Relaxed structures: Zr3Pt3Al2Ga

In Zr3Pt3Al2Ga, every Pt atom was replaced by Ni, Rh or Pd. Each began in the structure of Zr3Pt3Al2Ga, and the atoms and the lattice relaxed within its symmetry.

Zr3Pd3Al2Ga (Amm2), relaxed in r2SCAN (VASP):
{"group": "Amm2", "cell": {"a": 3.554, "b": 12.369, "c": 7.21}, "sites": [["Al", "4e", 0.5, 0.1272, 0.8679], ["Ga", "2b", 0.5, 0, 0.2644], ["Pd", "2a", 0, 0, 0], ["Pd", "4e", 0.5, 0.1693, 0.5016], ["Zr", "2a", 0, 0, 0.5944], ["Zr", "4d", 0, 0.2001, 0.2012]]}

Zr3Ni3Al2Ga (Amm2), held on the lattice of Zr3Pt3Al2Ga, relaxed in PBEsol (VASP):
{"group": "Amm2", "cell": {"a": 3.604, "b": 12.212, "c": 7.109}, "sites": [["Al", "4e", 0.5, 0.124, 0.1273], ["Ga", "2b", 0.5, 0, 0.7442], ["Ni", "2a", 0, 0, 0.9992], ["Ni", "4e", 0.5, 0.1684, 0.4977], ["Zr", "2a", 0, 0, 0.4117], ["Zr", "4d", 0, 0.2032, 0.7975]]}
